Relaxed structures: GaAl4N2As3

Hydrostatic pressure was applied to GaAl4N2As3. The atoms and the lattice relaxed at each pressure.

GaAl4N2As3 (I-4m2), relaxed in PBEsol (our DFT code):
{"group": "I-4m2", "cell": {"a": 3.678, "c": 24.795}, "sites": [["Al", "4e", 0, 0, 0.1889], ["Al", "4e", 0, 0, 0.3781], ["As", "2c", 0, 0.5, 0.25], ["As", "4f", 0, 0.5, 0.0603], ["Ga", "2a", 0, 0, 0], ["N", "4f", 0, 0.5, 0.6549]]}

GaAl4N2As3 (I-4m2), relaxed in r2SCAN+D3(BJ) (our DFT code):
{"group": "I-4m2", "cell": {"a": 3.654, "c": 24.896}, "sites": [["Al", "4e", 0, 0, 0.1895], ["Al", "4e", 0, 0, 0.3791], ["As", "2c", 0, 0.5, 0.25], ["As", "4f", 0, 0.5, 0.0599], ["Ga", "2a", 0, 0, 0], ["N", "4f", 0, 0.5, 0.6548]]}

GaAl4N2As3 (I-4m2), relaxed in r2SCAN-L (VASP):
{"group": "I-4m2", "cell": {"a": 3.66, "c": 25.148}, "sites": [["Al", "4e", 0, 0, 0.1899], ["Al", "4e", 0, 0, 0.3793], ["As", "2c", 0, 0.5, 0.25], ["As", "4f", 0, 0.5, 0.0602], ["Ga", "2a", 0, 0, 0], ["N", "4f", 0, 0.5, 0.6549]]}

GaAl4N2As3 (I-4m2), relaxed in HISS (our DFT code):
{"group": "I-4m2", "cell": {"a": 3.653, "c": 24.872}, "sites": [["Al", "4e", 0, 0, 0.1896], ["Al", "4e", 0, 0, 0.3794], ["As", "2c", 0, 0.5, 0.25], ["As", "4f", 0, 0.5, 0.0599], ["Ga", "2a", 0, 0, 0], ["N", "4f", 0, 0.5, 0.6548]]}

GaAl4N2As3 (I-4m2), at 3 GPa, relaxed in r2SCAN (our DFT code):
{"group": "I-4m2", "cell": {"a": 3.642, "c": 24.715}, "sites": [["Al", "4e", 0, 0, 0.1893], ["Al", "4e", 0, 0, 0.3788], ["As", "2c", 0, 0.5, 0.25], ["As", "4f", 0, 0.5, 0.06], ["Ga", "2a", 0, 0, 0], ["N", "4f", 0, 0.5, 0.6548]]}

GaAl4N2As3 (I-4m2), at 3 GPa, relaxed in PBEsol (our DFT code):
{"group": "I-4m2", "cell": {"a": 3.658, "c": 24.353}, "sites": [["Al", "4e", 0, 0, 0.1884], ["Al", "4e", 0, 0, 0.3773], ["As", "2c", 0, 0.5, 0.25], ["As", "4f", 0, 0.5, 0.0606], ["Ga", "2a", 0, 0, 0], ["N", "4f", 0, 0.5, 0.655]]}

GaAl4N2As3 (I-4m2), at 3 GPa, relaxed in r2SCAN+D3(BJ) (our DFT code):
{"group": "I-4m2", "cell": {"a": 3.632, "c": 24.54}, "sites": [["Al", "4e", 0, 0, 0.1891], ["Al", "4e", 0, 0, 0.3785], ["As", "2c", 0, 0.5, 0.25], ["As", "4f", 0, 0.5, 0.0602], ["Ga", "2a", 0, 0, 0], ["N", "4f", 0, 0.5, 0.6549]]}

GaAl4N2As3 (I-4m2), at 3 GPa, relaxed in r2SCAN-L (VASP):
{"group": "I-4m2", "cell": {"a": 3.634, "c": 24.809}, "sites": [["Al", "4e", 0, 0, 0.1894], ["Al", "4e", 0, 0, 0.3788], ["As", "2c", 0, 0.5, 0.25], ["As", "4f", 0, 0.5, 0.0603], ["Ga", "2a", 0, 0, 0], ["N", "4f", 0, 0.5, 0.6549]]}

GaAl4N2As3 (I-4m2), at 3 GPa, relaxed in HSE06 (our DFT code):
{"group": "I-4m2", "cell": {"a": 3.648, "c": 24.605}, "sites": [["Al", "4e", 0, 0, 0.189], ["Al", "4e", 0, 0, 0.378], ["As", "2c", 0, 0.5, 0.25], ["As", "4f", 0, 0.5, 0.0605], ["Ga", "2a", 0, 0, 0], ["N", "4f", 0, 0.5, 0.6551]]}

GaAl4N2As3 (I-4m2), at 3 GPa, relaxed in HISS (our DFT code):
{"group": "I-4m2", "cell": {"a": 3.632, "c": 24.528}, "sites": [["Al", "4e", 0, 0, 0.1892], ["Al", "4e", 0, 0, 0.3788], ["As", "2c", 0, 0.5, 0.25], ["As", "4f", 0, 0.5, 0.0601], ["Ga", "2a", 0, 0, 0], ["N", "4f", 0, 0.5, 0.6549]]}

GaAl4N2As3 (I-4m2), at 6 GPa, relaxed in r2SCAN (our DFT code):
{"group": "I-4m2", "cell": {"a": 3.622, "c": 24.373}, "sites": [["Al", "4e", 0, 0, 0.1889], ["Al", "4e", 0, 0, 0.3782], ["As", "2c", 0, 0.5, 0.25], ["As", "4f", 0, 0.5, 0.0603], ["Ga", "2a", 0, 0, 0], ["N", "4f", 0, 0.5, 0.6549]]}

GaAl4N2As3 (I-4m2), at 6 GPa, relaxed in PBEsol (our DFT code):
{"group": "I-4m2", "cell": {"a": 3.642, "c": 23.908}, "sites": [["Al", "4e", 0, 0, 0.1879], ["Al", "4e", 0, 0, 0.3764], ["As", "2c", 0, 0.5, 0.25], ["As", "4f", 0, 0.5, 0.061], ["Ga", "2a", 0, 0, 0], ["N", "4f", 0, 0.5, 0.6552]]}

GaAl4N2As3 (I-4m2), at 6 GPa, relaxed in r2SCAN+D3(BJ) (our DFT code):
{"group": "I-4m2", "cell": {"a": 3.614, "c": 24.185}, "sites": [["Al", "4e", 0, 0, 0.1887], ["Al", "4e", 0, 0, 0.3778], ["As", "2c", 0, 0.5, 0.25], ["As", "4f", 0, 0.5, 0.0604], ["Ga", "2a", 0, 0, 0], ["N", "4f", 0, 0.5, 0.655]]}

GaAl4N2As3 (I-4m2), at 6 GPa, relaxed in r2SCAN-L (VASP):
{"group": "I-4m2", "cell": {"a": 3.611, "c": 24.517}, "sites": [["Al", "4e", 0, 0, 0.1892], ["Al", "4e", 0, 0, 0.3785], ["As", "2c", 0, 0.5, 0.25], ["As", "4f", 0, 0.5, 0.0604], ["Ga", "2a", 0, 0, 0], ["N", "4f", 0, 0.5, 0.655]]}

GaAl4N2As3 (I-4m2), at 6 GPa, relaxed in HSE06 (our DFT code):
{"group": "I-4m2", "cell": {"a": 3.63, "c": 24.236}, "sites": [["Al", "4e", 0, 0, 0.1886], ["Al", "4e", 0, 0, 0.3773], ["As", "2c", 0, 0.5, 0.25], ["As", "4f", 0, 0.5, 0.0608], ["Ga", "2a", 0, 0, 0], ["N", "4f", 0, 0.5, 0.6552]]}

GaAl4N2As3 (I-4m2), at 6 GPa, relaxed in HISS (our DFT code):
{"group": "I-4m2", "cell": {"a": 3.614, "c": 24.191}, "sites": [["Al", "4e", 0, 0, 0.1888], ["Al", "4e", 0, 0, 0.3782], ["As", "2c", 0, 0.5, 0.25], ["As", "4f", 0, 0.5, 0.0604], ["Ga", "2a", 0, 0, 0], ["N", "4f", 0, 0.5, 0.655]]}

GaAl4N2As3 (I-4m2), at 12 GPa, relaxed in r2SCAN (our DFT code):
{"group": "I-4m2", "cell": {"a": 3.596, "c": 23.632}, "sites": [["Al", "4e", 0, 0, 0.188], ["Al", "4e", 0, 0, 0.3768], ["As", "2c", 0, 0.5, 0.25], ["As", "4f", 0, 0.5, 0.0609], ["Ga", "2a", 0, 0, 0], ["N", "4f", 0, 0.5, 0.6552]]}

GaAl4N2As3 (I-4m2), at 12 GPa, relaxed in PBEsol (our DFT code):
{"group": "I-4m2", "cell": {"a": 3.631, "c": 22.882}, "sites": [["Al", "4e", 0, 0, 0.1864], ["Al", "4e", 0, 0, 0.3739], ["As", "2c", 0, 0.5, 0.25], ["As", "4f", 0, 0.5, 0.0621], ["Ga", "2a", 0, 0, 0], ["N", "4f", 0, 0.5, 0.6556]]}

GaAl4N2As3 (I-4m2), at 12 GPa, relaxed in r2SCAN+D3(BJ) (our DFT code):
{"group": "I-4m2", "cell": {"a": 3.593, "c": 23.382}, "sites": [["Al", "4e", 0, 0, 0.1877], ["Al", "4e", 0, 0, 0.3762], ["As", "2c", 0, 0.5, 0.25], ["As", "4f", 0, 0.5, 0.0612], ["Ga", "2a", 0, 0, 0], ["N", "4f", 0, 0.5, 0.6553]]}

GaAl4N2As3 (I-4m2), at 12 GPa, relaxed in r2SCAN-L (VASP):
{"group": "I-4m2", "cell": {"a": 3.584, "c": 23.782}, "sites": [["Al", "4e", 0, 0, 0.1883], ["Al", "4e", 0, 0, 0.3768], ["As", "2c", 0, 0.5, 0.25], ["As", "4f", 0, 0.5, 0.0611], ["Ga", "2a", 0, 0, 0], ["N", "4f", 0, 0.5, 0.6553]]}

GaAl4N2As3 (I-4m2), at 12 GPa, relaxed in HSE06 (our DFT code):
{"group": "I-4m2", "cell": {"a": 3.616, "c": 23.299}, "sites": [["Al", "4e", 0, 0, 0.1874], ["Al", "4e", 0, 0, 0.3756], ["As", "2c", 0, 0.5, 0.25], ["As", "4f", 0, 0.5, 0.0617], ["Ga", "2a", 0, 0, 0], ["N", "4f", 0, 0.5, 0.6555]]}

GaAl4N2As3 (I-4m2), at 12 GPa, relaxed in HISS (our DFT code):
{"group": "I-4m2", "cell": {"a": 3.591, "c": 23.467}, "sites": [["Al", "4e", 0, 0, 0.1879], ["Al", "4e", 0, 0, 0.3767], ["As", "2c", 0, 0.5, 0.25], ["As", "4f", 0, 0.5, 0.061], ["Ga", "2a", 0, 0, 0], ["N", "4f", 0, 0.5, 0.6553]]}
